Relaxed structures: CaMgSb

In CaMgSb, one Ca atom in 18 was replaced by Sc or Hf. All runs used one cell of 54 atoms, in which the atoms and the lattice relaxed.

CaMgSb (I4/mmm), relaxed in HSE12s:
{"group": "I4/mmm", "cell": {"a": 4.463, "c": 16.156}, "sites": [["Ca", "4e", 0, 0, 0.1683], ["Mg", "4c", 0, 0.5, 0], ["Sb", "4e", 0, 0, 0.3686]]}

CaMgSb (I4/mmm), relaxed in HSE06:
{"group": "I4/mmm", "cell": {"a": 4.46, "c": 16.145}, "sites": [["Ca", "4e", 0, 0, 0.1681], ["Mg", "4c", 0, 0.5, 0], ["Sb", "4e", 0, 0, 0.3684]]}

Sc substituting for Ca in CaMgSb (I4/mmm), 1 in 18, relaxed in r2SCAN:
{"group": "I4mm", "cell": {"a": 13.34, "c": 16.059}, "sites": [["Ca", "2a", 0, 0, 0.5029], ["Ca", "8c", 0.1663, 0.1663, 0.0009], ["Ca", "8c", 0.1676, 0.1676, 0.6657], ["Ca", "8d", 0, 0.333, 0.501], ["Ca", "8d", 0, 0.3332, 0.1644], ["Mg", "4b", 0, 0.5, 0.3328], ["Mg", "8d", 0, 0.1665, 0.3328], ["Mg", "8d", 0, 0.1668, 0.8343], ["Mg", "16e", 0.1658, 0.3327, 0.3333], ["Sb", "2a", 0, 0, 0.7028], ["Sb", "2a", 0, 0, 0.9755], ["Sb", "8c", 0.1616, 0.1616, 0.1986], ["Sb", "8c", 0.166, 0.166, 0.4651], ["Sb", "8d", 0, 0.3332, 0.7012], ["Sb", "8d", 0, 0.3339, 0.9646], ["Sc", "2a", 0, 0, 0.1721]]}

Sc substituting for Ca in CaMgSb (I4/mmm), 1 in 18, relaxed in PBEsol:
{"group": "I4mm", "cell": {"a": 13.212, "c": 15.934}, "sites": [["Ca", "2a", 0, 0, 0.5032], ["Ca", "8c", 0.1665, 0.1665, 0.0012], ["Ca", "8c", 0.1677, 0.1677, 0.6654], ["Ca", "8d", 0, 0.3331, 0.5014], ["Ca", "8d", 0, 0.3332, 0.1641], ["Mg", "4b", 0, 0.5, 0.3328], ["Mg", "8d", 0, 0.1663, 0.3329], ["Mg", "8d", 0, 0.1666, 0.8345], ["Mg", "16e", 0.1658, 0.3326, 0.3331], ["Sb", "2a", 0, 0, 0.702], ["Sb", "2a", 0, 0, 0.9764], ["Sb", "8c", 0.1614, 0.1614, 0.1979], ["Sb", "8c", 0.166, 0.166, 0.4659], ["Sb", "8d", 0, 0.3331, 0.7005], ["Sb", "8d", 0, 0.3338, 0.9654], ["Sc", "2a", 0, 0, 0.1711]]}

Sc substituting for Ca in CaMgSb (I4/mmm), 1 in 18, relaxed in HSE12s:
{"group": "I4mm", "cell": {"a": 13.351, "c": 16.087}, "sites": [["Ca", "2a", 0, 0, 0.5037], ["Ca", "8c", 0.1664, 0.1664, 0.0011], ["Ca", "8c", 0.1677, 0.1677, 0.6653], ["Ca", "8d", 0, 0.333, 0.5014], ["Ca", "8d", 0, 0.3332, 0.164], ["Mg", "4b", 0, 0.5, 0.3328], ["Mg", "8d", 0, 0.1667, 0.333], ["Mg", "8d", 0, 0.167, 0.8343], ["Mg", "16e", 0.1656, 0.3326, 0.3333], ["Sb", "2a", 0, 0, 0.7037], ["Sb", "2a", 0, 0, 0.9757], ["Sb", "8c", 0.1609, 0.1609, 0.1988], ["Sb", "8c", 0.1659, 0.1659, 0.4647], ["Sb", "8d", 0, 0.3332, 0.7016], ["Sb", "8d", 0, 0.3339, 0.964], ["Sc", "2a", 0, 0, 0.1719]]}

Sc substituting for Ca in CaMgSb (I4/mmm), 1 in 18, relaxed in HSE06:
{"group": "I4mm", "cell": {"a": 13.341, "c": 16.077}, "sites": [["Ca", "2a", 0, 0, 0.5034], ["Ca", "8c", 0.1664, 0.1664, 0.0009], ["Ca", "8c", 0.1677, 0.1677, 0.6655], ["Ca", "8d", 0, 0.333, 0.5012], ["Ca", "8d", 0, 0.3332, 0.1641], ["Mg", "4b", 0, 0.5, 0.3328], ["Mg", "8d", 0, 0.1668, 0.3329], ["Mg", "8d", 0, 0.1669, 0.8343], ["Mg", "16e", 0.1657, 0.3326, 0.3333], ["Sb", "2a", 0, 0, 0.7033], ["Sb", "2a", 0, 0, 0.9759], ["Sb", "8c", 0.161, 0.161, 0.1986], ["Sb", "8c", 0.1659, 0.1659, 0.465], ["Sb", "8d", 0, 0.3332, 0.7014], ["Sb", "8d", 0, 0.334, 0.9643], ["Sc", "2a", 0, 0, 0.1721]]}

Hf substituting for Ca in CaMgSb (I4/mmm), 1 in 18, relaxed in r2SCAN:
{"group": "I4mm", "cell": {"a": 13.329, "c": 16.027}, "sites": [["Ca", "2a", 0, 0, 0.5037], ["Ca", "8c", 0.1661, 0.1661, 0.0007], ["Ca", "8c", 0.168, 0.168, 0.6657], ["Ca", "8d", 0, 0.3328, 0.5011], ["Ca", "8d", 0, 0.3331, 0.1639], ["Hf", "2a", 0, 0, 0.1747], ["Mg", "4b", 0, 0.5, 0.3325], ["Mg", "8d", 0, 0.1663, 0.3325], ["Mg", "8d", 0, 0.1667, 0.8349], ["Mg", "16e", 0.1653, 0.3324, 0.3335], ["Sb", "2a", 0, 0, 0.7037], ["Sb", "2a", 0, 0, 0.9821], ["Sb", "8c", 0.1601, 0.1601, 0.1968], ["Sb", "8c", 0.1656, 0.1656, 0.4648], ["Sb", "8d", 0, 0.333, 0.7014], ["Sb", "8d", 0, 0.3344, 0.9641]]}

Hf substituting for Ca in CaMgSb (I4/mmm), 1 in 18, relaxed in PBEsol:
{"group": "I4mm", "cell": {"a": 13.2, "c": 15.905}, "sites": [["Ca", "2a", 0, 0, 0.5042], ["Ca", "8c", 0.1663, 0.1663, 0.001], ["Ca", "8c", 0.1681, 0.1681, 0.6652], ["Ca", "8d", 0, 0.3329, 0.5015], ["Ca", "8d", 0, 0.3331, 0.1636], ["Hf", "2a", 0, 0, 0.1735], ["Mg", "4b", 0, 0.5, 0.3325], ["Mg", "8d", 0, 0.1661, 0.3326], ["Mg", "8d", 0, 0.1666, 0.8351], ["Mg", "16e", 0.1654, 0.3324, 0.3332], ["Sb", "2a", 0, 0, 0.7029], ["Sb", "2a", 0, 0, 0.9823], ["Sb", "8c", 0.1601, 0.1601, 0.1963], ["Sb", "8c", 0.1656, 0.1656, 0.4655], ["Sb", "8d", 0, 0.3329, 0.7007], ["Sb", "8d", 0, 0.3343, 0.965]]}

Hf substituting for Ca in CaMgSb (I4/mmm), 1 in 18, relaxed in HSE12s:
{"group": "I4mm", "cell": {"a": 13.343, "c": 16.054}, "sites": [["Ca", "2a", 0, 0, 0.5044], ["Ca", "8c", 0.1663, 0.1663, 0.0007], ["Ca", "8c", 0.168, 0.168, 0.6654], ["Ca", "8d", 0, 0.3328, 0.5014], ["Ca", "8d", 0, 0.3332, 0.1635], ["Hf", "2a", 0, 0, 0.1739], ["Mg", "4b", 0, 0.5, 0.3325], ["Mg", "8d", 0, 0.1667, 0.3327], ["Mg", "8d", 0, 0.1669, 0.8349], ["Mg", "16e", 0.1651, 0.3324, 0.3335], ["Sb", "2a", 0, 0, 0.7043], ["Sb", "2a", 0, 0, 0.9825], ["Sb", "8c", 0.1595, 0.1595, 0.1971], ["Sb", "8c", 0.1655, 0.1655, 0.4645], ["Sb", "8d", 0, 0.3329, 0.7018], ["Sb", "8d", 0, 0.3344, 0.9635]]}

Hf substituting for Ca in CaMgSb (I4/mmm), 1 in 18, relaxed in HSE06:
{"group": "I4mm", "cell": {"a": 13.333, "c": 16.043}, "sites": [["Ca", "2a", 0, 0, 0.5042], ["Ca", "8c", 0.1663, 0.1663, 0.0006], ["Ca", "8c", 0.168, 0.168, 0.6656], ["Ca", "8d", 0, 0.3328, 0.5013], ["Ca", "8d", 0, 0.3332, 0.1637], ["Hf", "2a", 0, 0, 0.1741], ["Mg", "4b", 0, 0.5, 0.3325], ["Mg", "8d", 0, 0.1667, 0.8349], ["Mg", "8d", 0, 0.1668, 0.3328], ["Mg", "16e", 0.1652, 0.3324, 0.3335], ["Sb", "2a", 0, 0, 0.7038], ["Sb", "2a", 0, 0, 0.9828], ["Sb", "8c", 0.1595, 0.1595, 0.1968], ["Sb", "8c", 0.1655, 0.1655, 0.4648], ["Sb", "8d", 0, 0.3329, 0.7016], ["Sb", "8d", 0, 0.3344, 0.9637]]}
